Relaxed structures: LaBi2Sb2

Films of LaBi2Sb2 with (001) faces were cut to different thicknesses. Each has the bulk's composition, and bare surfaces. Indices refer to the conventional cell of the ordered crystal (Cmcm). The in-plane lattice was held at the bulk's, and all atoms relaxed.

LaBi2Sb2 (Cmcm), relaxed in LDA (CP2K):
{"group": "Cmcm", "cell": {"a": 4.441, "b": 27.967, "c": 4.698}, "sites": [["Bi", "4c", 0, 0.0627, 0.25], ["Bi", "4c", 0, 0.4586, 0.25], ["La", "4c", 0, 0.1613, 0.75], ["Sb", "4c", 0, 0.2488, 0.25], ["Sb", "4c", 0, 0.3555, 0.75]]}

The (001) surface of LaBi2Sb2 (Cmcm), 4.7 Å film, relaxed in PBEsol (our DFT code):
10
Lattice="13.9053 -0.0049 0 -0.7201 4.4217 0 0 0 15.3691" pbc="T T F"
Bi 11.77 1.917 6.542
Sb 3.617 2.858 6.532
Sb 6.611 1.077 6.616
La 8.753 3.695 6.579
Bi 1.782 0.29 6.671
Bi 11.403 4.127 8.698
La 4.432 0.722 8.79
Sb 9.568 1.558 8.837
Bi 1.415 2.5 8.827
Sb 6.575 3.34 8.753

The (001) surface of LaBi2Sb2 (Cmcm), 4.7 Å film, relaxed in LDA (CP2K):
10
Lattice="14.1654 0.0574 0 -0.7137 4.3827 0 0 0 15.3691" pbc="T T F"
Sb 3.65 2.844 6.481
Sb 6.769 1.102 6.605
Bi 11.934 1.943 6.566
La 8.915 3.701 6.649
Bi 1.837 0.299 6.663
La 4.536 0.739 8.72
Bi 11.614 4.141 8.706
Bi 1.518 2.497 8.803
Sb 6.683 3.338 8.764
Sb 9.801 1.596 8.888

The (001) surface of LaBi2Sb2 (Cmcm), 7.1 Å film, relaxed in PBEsol (our DFT code):
15
Lattice="13.9053 -0.0049 0 -0.7201 4.4217 0 0 0 17.7383" pbc="T T F"
Bi 1.741 0.283 6.383
Sb 3.422 2.827 6.504
Bi 11.849 1.93 6.558
Sb 6.888 1.122 6.713
La 8.96 3.729 6.741
La 4.388 0.715 8.869
Sb 9.597 1.563 8.869
Bi 1.091 2.447 8.869
Sb 6.466 3.323 8.869
Bi 11.903 4.208 8.869
Sb 6.888 1.122 11.025
La 8.96 3.729 10.998
Bi 11.849 1.93 11.18
Sb 3.422 2.827 11.234
Bi 1.741 0.283 11.355

The (001) surface of LaBi2Sb2 (Cmcm), 7.1 Å film, relaxed in LDA (CP2K):
15
Lattice="14.1654 0.0574 0 -0.7137 4.3827 0 0 0 17.7383" pbc="T T F"
Bi 1.873 0.305 6.382
Sb 3.557 2.829 6.456
Bi 11.95 1.946 6.617
Sb 6.979 1.137 6.685
La 9.046 3.723 6.761
La 4.485 0.73 8.869
Sb 9.778 1.592 8.869
Bi 1.272 2.457 8.869
Sb 6.565 3.319 8.869
Bi 12.251 4.245 8.869
La 9.046 3.723 10.977
Sb 6.979 1.137 11.053
Bi 11.95 1.946 11.121
Sb 3.557 2.829 11.283
Bi 1.873 0.305 11.356

The (001) surface of LaBi2Sb2 (Cmcm), 9.5 Å film, relaxed in PBEsol (our DFT code):
20
Lattice="13.9053 -0.0049 0 -0.7201 4.4217 0 0 0 20.1074" pbc="T T F"
Bi 1.168 0.19 5.501
Bi 11.995 1.953 5.669
Sb 2.573 2.688 6.599
Sb 7.028 1.145 6.928
La 9.215 3.77 6.978
Bi 12.433 4.294 7.774
La 4.333 0.706 8.756
Sb 6.527 3.332 8.866
Bi 1.027 2.437 9.091
Sb 9.892 1.611 9.18
Sb 3.294 2.806 10.927
Bi 12.158 1.98 11.016
Sb 6.658 1.084 11.241
La 8.852 3.711 11.351
Bi 0.753 0.123 12.334
La 3.97 0.647 13.13
Sb 6.157 3.272 13.18
Sb 10.612 1.728 13.508
Bi 1.19 2.463 14.438
Bi 12.017 4.227 14.607

The (001) surface of LaBi2Sb2 (Cmcm), 9.5 Å film, relaxed in LDA (CP2K):
20
Lattice="14.1654 0.0574 0 -0.7137 4.3827 0 0 0 20.1074" pbc="T T F"
Bi 1.138 0.185 5.516
Bi 12.196 1.986 5.72
Sb 2.546 2.664 6.615
Sb 7.243 1.18 6.903
La 9.44 3.787 7.076
Bi 12.704 4.318 7.778
La 4.5 0.733 8.691
Sb 6.692 3.339 8.862
Bi 1.061 2.422 9.097
Sb 10.09 1.643 9.291
Sb 3.362 2.797 10.816
Bi 12.39 2.018 11.011
Sb 6.76 1.101 11.245
La 8.951 3.707 11.417
Bi 0.748 0.122 12.33
La 4.011 0.653 13.031
Sb 6.208 3.261 13.204
Sb 10.906 1.776 13.492
Bi 1.255 2.454 14.388
Bi 12.314 4.255 14.591
